Relaxed structures: MgZnO2

Biaxial strain was applied to MgZnO2 in the (001) plane. Positive strain is tensile. The atoms and the rest of the lattice relaxed, so that the only stress is the imposed one.

MgZnO2 (P-4m2), relaxed in r2SCAN (VASP):
{"group": "P-4m2", "cell": {"a": 3.23, "c": 9.077}, "sites": [["Mg", "2g", 0, 0.5, 0.1253], ["O", "1b", 0.5, 0.5, 0], ["O", "1c", 0.5, 0.5, 0.5], ["O", "2e", 0, 0, 0.2479], ["Zn", "2g", 0, 0.5, 0.6256]]}

MgZnO2 (P-4m2), relaxed in vdW-DF-C09 (SIESTA):
{"group": "P-4m2", "cell": {"a": 3.253, "c": 9.09}, "sites": [["Mg", "2g", 0, 0.5, 0.1268], ["O", "1b", 0.5, 0.5, 0], ["O", "1c", 0.5, 0.5, 0.5], ["O", "2e", 0, 0, 0.2507], ["Zn", "2g", 0, 0.5, 0.6241]]}

MgZnO2 (P-4m2), -2% biaxial strain in the (001) plane, relaxed in r2SCAN (VASP):
{"group": "P-4m2", "cell": {"a": 3.165, "c": 9.331}, "sites": [["Mg", "2g", 0, 0.5, 0.125], ["O", "1b", 0.5, 0.5, 0], ["O", "1c", 0.5, 0.5, 0.5], ["O", "2e", 0, 0, 0.2476], ["Zn", "2g", 0, 0.5, 0.6257]]}

MgZnO2 (P-4m2), -2% biaxial strain in the (001) plane, relaxed in PBEsol (VASP):
{"group": "P-4m2", "cell": {"a": 3.176, "c": 9.313}, "sites": [["Mg", "2g", 0, 0.5, 0.1257], ["O", "1b", 0.5, 0.5, 0], ["O", "1c", 0.5, 0.5, 0.5], ["O", "2e", 0, 0, 0.2489], ["Zn", "2g", 0, 0.5, 0.6253]]}

MgZnO2 (P-4m2), -2% biaxial strain in the (001) plane, relaxed in vdW-DF-C09 (SIESTA):
{"group": "P-4m2", "cell": {"a": 3.188, "c": 9.363}, "sites": [["Mg", "2g", 0, 0.5, 0.1265], ["O", "1b", 0.5, 0.5, 0], ["O", "1c", 0.5, 0.5, 0.5], ["O", "2e", 0, 0, 0.2503], ["Zn", "2g", 0, 0.5, 0.6243]]}

MgZnO2 (P-4m2), -1% biaxial strain in the (001) plane, relaxed in r2SCAN (VASP):
{"group": "P-4m2", "cell": {"a": 3.198, "c": 9.206}, "sites": [["Mg", "2g", 0, 0.5, 0.1252], ["O", "1b", 0.5, 0.5, 0], ["O", "1c", 0.5, 0.5, 0.5], ["O", "2e", 0, 0, 0.2478], ["Zn", "2g", 0, 0.5, 0.6256]]}

MgZnO2 (P-4m2), -1% biaxial strain in the (001) plane, relaxed in PBEsol (VASP):
{"group": "P-4m2", "cell": {"a": 3.208, "c": 9.18}, "sites": [["Mg", "2g", 0, 0.5, 0.1259], ["O", "1b", 0.5, 0.5, 0], ["O", "1c", 0.5, 0.5, 0.5], ["O", "2e", 0, 0, 0.249], ["Zn", "2g", 0, 0.5, 0.6252]]}

MgZnO2 (P-4m2), -1% biaxial strain in the (001) plane, relaxed in vdW-DF-C09 (SIESTA):
{"group": "P-4m2", "cell": {"a": 3.22, "c": 9.232}, "sites": [["Mg", "2g", 0, 0.5, 0.1267], ["O", "1b", 0.5, 0.5, 0], ["O", "1c", 0.5, 0.5, 0.5], ["O", "2e", 0, 0, 0.2505], ["Zn", "2g", 0, 0.5, 0.6242]]}

MgZnO2 (P-4m2), +1% biaxial strain in the (001) plane, relaxed in r2SCAN (VASP):
{"group": "P-4m2", "cell": {"a": 3.262, "c": 8.927}, "sites": [["Mg", "2g", 0, 0.5, 0.1253], ["O", "1b", 0.5, 0.5, 0], ["O", "1c", 0.5, 0.5, 0.5], ["O", "2e", 0, 0, 0.2479], ["Zn", "2g", 0, 0.5, 0.6257]]}

MgZnO2 (P-4m2), +1% biaxial strain in the (001) plane, relaxed in PBEsol (VASP):
{"group": "P-4m2", "cell": {"a": 3.273, "c": 8.898}, "sites": [["Mg", "2g", 0, 0.5, 0.1261], ["O", "1b", 0.5, 0.5, 0], ["O", "1c", 0.5, 0.5, 0.5], ["O", "2e", 0, 0, 0.2493], ["Zn", "2g", 0, 0.5, 0.6252]]}

MgZnO2 (P-4m2), +1% biaxial strain in the (001) plane, relaxed in vdW-DF-C09 (SIESTA):
{"group": "P-4m2", "cell": {"a": 3.285, "c": 8.933}, "sites": [["Mg", "2g", 0, 0.5, 0.1272], ["O", "1b", 0.5, 0.5, 0], ["O", "1c", 0.5, 0.5, 0.5], ["O", "2e", 0, 0, 0.2511], ["Zn", "2g", 0, 0.5, 0.6238]]}

MgZnO2 (P-4m2), +2% biaxial strain in the (001) plane, relaxed in r2SCAN (VASP):
{"group": "P-4m2", "cell": {"a": 3.295, "c": 8.78}, "sites": [["Mg", "2g", 0, 0.5, 0.1255], ["O", "1b", 0.5, 0.5, 0], ["O", "1c", 0.5, 0.5, 0.5], ["O", "2e", 0, 0, 0.2481], ["Zn", "2g", 0, 0.5, 0.6255]]}

MgZnO2 (P-4m2), +2% biaxial strain in the (001) plane, relaxed in PBEsol (VASP):
{"group": "P-4m2", "cell": {"a": 3.306, "c": 8.748}, "sites": [["Mg", "2g", 0, 0.5, 0.1262], ["O", "1b", 0.5, 0.5, 0], ["O", "1c", 0.5, 0.5, 0.5], ["O", "2e", 0, 0, 0.2493], ["Zn", "2g", 0, 0.5, 0.6252]]}

MgZnO2 (P-4m2), +2% biaxial strain in the (001) plane, relaxed in vdW-DF-C09 (SIESTA):
{"group": "P-4m2", "cell": {"a": 3.318, "c": 8.764}, "sites": [["Mg", "2g", 0, 0.5, 0.1276], ["O", "1b", 0.5, 0.5, 0], ["O", "1c", 0.5, 0.5, 0.5], ["O", "2e", 0, 0, 0.2515], ["Zn", "2g", 0, 0.5, 0.6235]]}

MgZnO2 (P-4m2), +2% biaxial strain in the (001) plane, other dimensions held, relaxed in r2SCAN (VASP):
{"group": "P-4m2", "cell": {"a": 3.295, "c": 9.074}, "sites": [["Mg", "2g", 0, 0.5, 0.1256], ["O", "1b", 0.5, 0.5, 0], ["O", "1c", 0.5, 0.5, 0.5], ["O", "2e", 0, 0, 0.2483], ["Zn", "2g", 0, 0.5, 0.6254]]}

MgZnO2 (P-4m2), +2% biaxial strain in the (001) plane, other dimensions held, relaxed in PBEsol (VASP):
{"group": "P-4m2", "cell": {"a": 3.306, "c": 9.042}, "sites": [["Mg", "2g", 0, 0.5, 0.1264], ["O", "1b", 0.5, 0.5, 0], ["O", "1c", 0.5, 0.5, 0.5], ["O", "2e", 0, 0, 0.2498], ["Zn", "2g", 0, 0.5, 0.6248]]}

MgZnO2 (P-4m2), +2% biaxial strain in the (001) plane, other dimensions held, relaxed in vdW-DF-C09 (SIESTA):
{"group": "P-4m2", "cell": {"a": 3.318, "c": 9.092}, "sites": [["Mg", "2g", 0, 0.5, 0.1277], ["O", "1b", 0.5, 0.5, 0], ["O", "1c", 0.5, 0.5, 0.5], ["O", "2e", 0, 0, 0.2519], ["Zn", "2g", 0, 0.5, 0.6233]]}
